Hexagonal Ba2Ir from first principles

Ba2Ir was modelled from Ba2Rh (P63mc) by replacing Rh by Ir.

Structure relaxed by r2SCAN in our DFT code. Relaxed separately: the hybrid HSE06 (our DFT code).

Computing times, on virtual CPUs of a shared AMD EPYC server
Method | k-points | One run
r2SCAN (our DFT code) | 9×9×3 | 62 s on 1 CPU
r2SCAN+SOC (our DFT code) | 9×9×3 | 1.8 min on 4 CPUs
HSE06 (our DFT code) | 7×7×3 | 52 s on 4 CPUs
HSE12 (our DFT code) | 7×7×3 | 49 s on 4 CPUs
One run is the wall time to compute the 6-atom cell from scratch, at fixed geometry with those k-points, plus any analysis of its bands, orbitals and charges, which differs between methods.

The plasma energy is the unscreened one, from the bands' slopes on the Fermi surface, which was sampled on a fine grid of its own, and not on the k-mesh. It is not the plasmon's energy, which is shifted by transitions between bands. Among metals that have been measured, Drude fits to optical data mostly come within 10% of such values for simple and noble metals. They are up to about 40% lower for transition metals and their compounds, and lower still for strongly correlated ones. The mean over directions is a root mean square. Spin-orbit coupling can matter with Ir: in tests on metals with 5d elements, it lowered the plasma energy by 5% typically and 17% at most. The resistivity is only the part that phonons cause in a perfect, ordered crystal, by the Boltzmann equation with harmonic phonons and no thermal expansion. In tests, half of 74 compounds measured 1.1 to 2 times r2SCAN's value, or 1.2 to 2.1 times PBEsol's, in part from their defects. A quarter measured more, carbides often several times as much, and a few about a third less than was computed. Spin-orbit coupling is left out, and can matter with Ir: in tests with Ta, W, Re, Ir and Pt, leaving it out put the resistivity 4 to 36% low. The mean over directions is the inverse of the mean conductivity, and is near a polycrystal's value. HSE06 tends to make a metal's bands too wide and its moments too large, so a GGA is often nearer to measurement.

Hexagonal, P63mc (No. 186), with a = 4.545 Å, c = 14.784 Å
Ir 2b (2/3, 1/3, 0.1134)
Ba 2a (0, 0, 0.0086), 2b (1/3, 2/3, 0.2192)

At 0 K, r2SCAN finds no imaginary vibration in a supercell of 108 atoms, though HSE06 finds a vibration that is very soft or unstable.

Property | r2SCAN | HSE06
Formation energy (eV/atom) | −0.148 | −0.105
Volume per atom (Å³) | 44.08 | 44.74
Resistivity from phonons at 300 K (mean over directions), in μΩ cm | 95.1 | n/a
Drude plasma energy (mean over directions), in eV | 2.58 | n/a

It has no band gap in r2SCAN. It has none in HSE06 or HSE12 either. PBEsol in our DFT code disagrees on the volume per atom, giving 40.23 Å³. OptB88-vdW in the program VASP disagrees on the volume per atom, giving 40.68 Å³. Local-orbital optB88-vdW in the program SIESTA has no result, as its relaxation didn't settle in 14 steps.